Relaxed structures: Na4Ag2SbBi

One point defect at a time was put into Na4Ag2SbBi: Bi-on-Na antisite (site 2 of 2); Ag vacancy. The perfect cell has 32 atoms. Its lattice was held, and the atoms relaxed.

Na4Ag2SbBi (Amm2), relaxed in r2SCAN:
{"group": "Amm2", "cell": {"a": 5.766, "b": 9.313, "c": 7.987}, "sites": [["Ag", "4c", 0.25, 0, 0.664], ["Bi", "2a", 0, 0, 0.3653], ["Na", "4d", 0, 0.1768, 0.0044], ["Na", "4e", 0.5, 0.18, 0.3065], ["Sb", "2b", 0.5, 0, 0.9515]]}

A neutral Bi-on-Na antisite (site 2 of 2) in Na4Ag2SbBi (Amm2), 32-atom cell, relaxed in r2SCAN:
32
Lattice="-5.7663 0 -7.987 5.7663 0 -7.987 5.7663 -9.3129 0" pbc="T T T"
Bi 5.787 -9.302 -13.131
Sb 2.883 -4.636 -12.368
Na 5.678 -6.297 -11.909
Na 0.066 -2.96 -11.883
Ag -1.424 -0.126 -10.754
Ag 7.21 -9.226 -10.665
Na 2.883 -6.365 -9.493
Na 2.883 -2.999 -9.499
Bi 0.001 -4.694 -9.059
Bi 5.766 -4.694 -9.059
Sb -2.883 -0.085 -8.5
Sb 2.883 -0.051 -8.337
Na 0.014 -1.635 -8.089
Na 5.752 -1.635 -8.089
Na 0.139 -7.667 -7.911
Na 5.628 -7.667 -7.911
Ag -1.436 -4.662 -6.674
Ag 7.203 -4.662 -6.674
Ag 1.448 -4.586 -6.68
Ag 4.319 -4.586 -6.68
Na -2.883 -1.681 -5.702
Na 8.65 -7.597 -5.631
Na 2.883 -1.659 -5.626
Bi 5.745 -9.302 -5.144
Bi 2.883 -7.6 -4.925
Sb 2.883 -4.537 -4.37
Na 5.855 -6.297 -3.921
Na -0.066 -2.96 -3.896
Ag 1.424 -0.126 -2.767
Ag 4.323 -9.226 -2.678
Na 2.883 -6.428 -1.562
Na 2.883 -3.058 -1.502

A neutral Bi-on-Na antisite (site 2 of 2) in Na4Ag2SbBi (Amm2), 32-atom cell, relaxed in PBEsol:
32
Lattice="-5.7414 0 -7.8336 5.7414 0 -7.8336 5.7414 -9.3142 0" pbc="T T T"
Bi 5.754 -9.305 -12.906
Sb 2.871 -4.649 -12.094
Na 5.663 -6.315 -11.701
Na 0.053 -2.96 -11.692
Ag 7.185 -9.206 -10.483
Ag -1.421 -0.11 -10.533
Na 2.871 -6.352 -9.255
Na 2.871 -2.973 -9.297
Bi -0.001 -4.67 -8.898
Bi 5.742 -4.67 -8.898
Sb -2.871 -0.049 -8.286
Sb 2.871 -0.024 -8.173
Na 0.015 -1.629 -7.952
Na 5.727 -1.629 -7.952
Na 0.096 -7.651 -7.814
Na 5.645 -7.651 -7.814
Ag -1.432 -4.661 -6.533
Ag 7.173 -4.661 -6.533
Ag 1.441 -4.632 -6.535
Ag 4.301 -4.632 -6.535
Na 8.612 -7.607 -5.466
Na -2.871 -1.725 -5.548
Na 2.871 -1.705 -5.491
Bi 5.729 -9.305 -5.072
Bi 2.871 -7.636 -4.93
Sb 2.871 -4.61 -4.246
Na 5.82 -6.315 -3.868
Na -0.053 -2.96 -3.858
Ag 1.421 -0.11 -2.699
Ag 4.298 -9.206 -2.649
Na 2.871 -6.404 -1.489
Na 2.871 -3.017 -1.451

A neutral Ag vacancy in Na4Ag2SbBi (Amm2), 32-atom cell, relaxed in r2SCAN:
31
Lattice="-5.7663 0 -7.987 5.7663 0 -7.987 5.7663 -9.3129 0" pbc="T T T"
Bi -0.032 0 -13.099
Sb 2.874 -4.639 -12.367
Na 5.75 -6.311 -11.962
Na -0.016 -3.002 -11.962
Ag -1.447 0 -10.747
Na 2.897 -6.322 -9.542
Na 2.899 -2.951 -9.524
Bi 5.776 -4.675 -9.065
Bi 0.01 -4.637 -9.065
Sb -2.829 0 -8.412
Sb 2.949 0 -8.287
Na 0.022 -7.654 -7.949
Na 5.794 -7.67 -7.93
Na 5.789 -1.659 -7.949
Na 0.028 -1.643 -7.93
Ag 1.44 -4.653 -6.677
Ag 4.323 -4.671 -6.679
Ag 7.206 -4.66 -6.677
Ag -1.443 -4.641 -6.679
Na 2.877 -7.621 -5.595
Na -2.889 -1.692 -5.595
Na 8.624 -7.626 -5.525
Na 2.858 -1.687 -5.525
Bi -0.066 0 -5.029
Sb 2.874 -4.674 -4.379
Na 5.751 -6.298 -3.945
Na -0.015 -3.015 -3.945
Ag 1.427 0 -2.678
Ag -1.473 0 -2.61
Na 2.897 -2.991 -1.555
Na 2.899 -6.362 -1.537

A neutral Ag vacancy in Na4Ag2SbBi (Amm2), 32-atom cell, relaxed in PBEsol:
31
Lattice="-5.7414 0 -7.8336 5.7414 0 -7.8336 5.7414 -9.3142 0" pbc="T T T"
Bi -0.054 0 -12.879
Sb 2.861 -4.635 -12.105
Na 5.72 -6.319 -11.767
Na -0.022 -2.995 -11.767
Ag -1.45 0 -10.538
Na 2.885 -6.333 -9.331
Na 2.893 -2.943 -9.307
Bi 5.753 -4.681 -8.915
Bi 0.011 -4.633 -8.915
Sb -2.82 0 -8.224
Sb 2.96 0 -8.094
Na 5.774 -7.667 -7.81
Na 0.031 -7.64 -7.822
Na 5.772 -1.674 -7.822
Na 0.033 -1.647 -7.81
Ag 4.304 -4.675 -6.55
Ag -1.438 -4.639 -6.55
Ag 1.434 -4.653 -6.548
Ag 7.176 -4.661 -6.548
Na 2.859 -7.614 -5.459
Na -2.882 -1.7 -5.459
Na 8.579 -7.611 -5.389
Na 2.838 -1.703 -5.389
Bi -0.066 0 -4.959
Sb 2.861 -4.679 -4.272
Na 5.725 -6.307 -3.897
Na -0.016 -3.007 -3.897
Ag -1.459 0 -2.56
Ag 1.421 0 -2.626
Na 2.893 -6.371 -1.474
Na 2.885 -2.982 -1.497
